Monoclinic KCrSn3O8 from first principles

The starting structure is that of KMnSn3O8 (Pc), with Mn replaced by Cr.

VASP relaxed the atoms and the lattice in PBE+U, with PBE PAW potentials (O, K_sv, Cr_pv, Sn_d), a 520 eV cutoff, Gaussian smearing of 0.05 eV, U = 3.7 eV on Cr d and 3×7×2 k-points along the computed cell's own vectors. r2SCAN was run once at that geometry, with no U, from the same starting spins. Its potential for Cr has the 3p shell in the core. The spins are collinear and spin–orbit coupling is left out, so no moment has an orbital part. An atom's moment is the part within a sphere round it, so the atoms' moments needn't add up to the cell's. In a test, such moments on V to Ni lay typically 0.2 to 0.4 μB from measured ordered moments. In a test, a search of spin orders like the one below ended with antiparallel spins for three in four known antiferromagnets, and with parallel ones for seven in eight ferromagnets.

Computing times, on virtual CPUs of a shared Intel Xeon server
Method | k-points | Work | Runs | Total CPU time
PBE+U (VASP) | 3×7×2 | 1 cell of 26 atoms, relaxed | 4 | 2.5 h
r2SCAN (VASP) | 3×7×2 | 1 cell of 26 atoms, fixed geometry | 1 | 2.4 h
A total includes any relaxation, mostly from another method's geometry, and further runs for band edges, spin states, other properties or references, whose cells and meshes can differ.

The PBE+U formation energy is against the pure elements, each relaxed by the same method but with no U on Cr. It includes the fitted corrections of Wang et al. (2021) that the Materials Project uses: −0.687 eV for each O and −1.999 eV for each Cr. In a test on known compounds, such values lay typically 0.05 eV per atom from measured enthalpies, and over 0.18 in one case of ten. It doesn't show whether the crystal is stable against other compounds.

The crystal is monoclinic (Cm). Its 26-atom cell in fractional coordinates:
a, b, c = 10.586, 3.207, 14.795 Å; α, β, γ = 90°, 134.82°, 90°
O 0.6297 0.25 0.668
O 0.6297 0.75 0.168
O 0.3727 0.25 0.3326
O 0.3727 0.75 0.8326
O 0.2897 0.75 0.4562
O 0.2897 0.25 0.9562
O 0.709 0.75 0.5499
O 0.709 0.25 0.0499
O 0.0398 0.75 0.1953
O 0.0398 0.25 0.6953
O 0.9462 0.75 0.7954
O 0.9462 0.25 0.2954
O 0.6516 0.25 0.3525
O 0.6516 0.75 0.8525
O 0.3633 0.25 0.658
O 0.3633 0.75 0.158
K 0.9921 0.25 0.9864
K 0.9921 0.75 0.4864
Cr 0.8186 0.75 0.1679
Cr 0.8186 0.25 0.6679
Sn 0.17 0.25 0.3261
Sn 0.17 0.75 0.8261
Sn 0.4936 0.75 0.6523
Sn 0.4936 0.25 0.1523
Sn 0.5234 0.75 0.3593
Sn 0.5234 0.25 0.8593

Spin moments in μB, in the same order of atoms:
PBE+U: −0.01 −0.01 0.00 0.00 0.00 0.00 −0.02 −0.02 −0.02 −0.02 −0.04 −0.04 0.00 0.00 0.00 0.00 0.00 0.00 2.96 2.96 0.01 0.01 0.01 0.01 0.00 0.00
r2SCAN: 0.00 0.00 0.00 0.00 0.01 0.01 0.00 0.00 −0.01 −0.01 −0.03 −0.03 0.00 0.00 0.00 0.00 0.00 0.00 2.90 2.90 0.01 0.01 0.01 0.01 0.01 0.01

Net spin moment of the 26-atom cell: PBE+U gives 6.00 μB, r2SCAN gives 6.00 μB
Formation energy: PBE+U gives −2.156 eV/atom
Volume: PBE+U gives 13.70 Å³ per atom

In PBE+U the state given has parallel spins, and a gap at the computed k-points. Its spins started with sizes of 4 μB on Cr. The crystal was first relaxed from a start with parallel spins, and one other pattern of signs was then tried at that geometry. The first state is the one given. The other had antiparallel spins that cancel, and lay within 1 meV per atom of Cr of it, above or below. So small a difference leaves the true order open. The relaxation kept the symmetry of the atoms and their starting spins. Any distortions of under 0.02 Å were then averaged out. The crystal started in the space group Pc and ended in Cm.